Crystal record: RuCoInAl (P4mm)

RuCoInAl was modelled from RuCoGaAl (P4mm; itself made from RuGa by substitution) by replacing Ga by In.

PBE: plane-wave DFT (VASP), gave the structure
MACE-MPA-0: machine-learned potential, relaxed for itself

Computing times, on virtual CPUs of a shared server
Method | k-points | One run
PBE (VASP) | 13×13×7 | 2.8 min on 1 CPU
TPSS (VASP) | 13×13×7 | 9.4 min on 2 CPUs
MACE-MPA-0 | n/a | under 1 s on 1 CPU
One run is the wall time to compute the 4-atom cell from scratch, at fixed geometry with those k-points, plus any analysis of its bands, orbitals and charges, which differs between methods.

The density of states is a broadened average over interpolated bands, and can be 20% or more from the value at the Fermi level itself. The properties listed below are for a state with no moment on Co. The Fermi velocity is from interpolated bands, which at times puts it 10 to 20% too low.

The crystal is tetragonal (P4mm). Its primitive cell in POSCAR format:
RuCoInAl
1.0
3.0514 0 0
0 3.0514 0
0 0 6.1875
Al Co In Ru
1 1 1 1
Direct
0 0 0.5044
0.5 0.5 0.7286
0 0 0.9908
0.5 0.5 0.2762

Property | PBE | MACE-MPA-0
Formation energy (eV/atom) | −0.210 | −0.211
Volume per atom (Å³) | 14.40 | 14.43
Bulk modulus (GPa) | n/a | 143
Density of states at E_F (states/eV per atom) | 0.73 | n/a
Mean Fermi velocity (10⁵ m/s) | 3.0 | n/a

It has no band gap in PBE, and the states at the Fermi level are mainly Co d and Ru d.

At 0 K, MACE-MPA-0 finds no imaginary vibration in a supercell of 16 atoms.